Relaxed structures: In2SSe2

Sheets with different numbers of (100) layers were taken from layered In2SSe2, stacked as in the bulk. Indices refer to the conventional cell of the ordered crystal (Cm). Each sheet stands free in vacuum, and its atoms and in-plane lattice relaxed.

A sheet of In2SSe2 (Cm), 1 layer, relaxed in PBE+D3(BJ) (GPAW):
10
Lattice="6.887 0 0 0 3.8778 0 0 0 19.4417" pbc="T T F"
Se 4.509 0 6.517
Se 1.02 1.939 6.483
In 2.238 0 7.808
In 5.667 1.939 7.911
Se 0.382 0 9.736
S 3.836 1.939 9.715
In 4.462 0 11.5
In 0.987 1.939 11.683
S 5.62 1.939 12.753
Se 2.272 0 12.969

A sheet of In2SSe2 (Cm), 2 layers, relaxed in PBE+D3(BJ) (GPAW):
20
Lattice="6.8947 0 0 0 3.8783 0 0 0 28.7753" pbc="T T F"
Se 4.515 0 6.506
Se 1.029 1.939 6.48
In 2.248 0 7.806
In 5.677 1.939 7.897
Se 0.383 0 9.727
S 3.854 1.939 9.706
In 4.476 0 11.492
In 0.985 1.939 11.668
S 5.631 1.939 12.748
Se 2.276 0 12.939
Se 4.534 0 15.836
Se 1.119 1.939 15.868
In 5.747 1.939 17.159
In 2.29 0 17.251
S 0.459 0 19.055
Se 3.888 1.939 19.079
In 1.08 1.939 20.841
In 4.493 0 21.025
S 2.239 0 22.096
Se 5.782 1.939 22.307
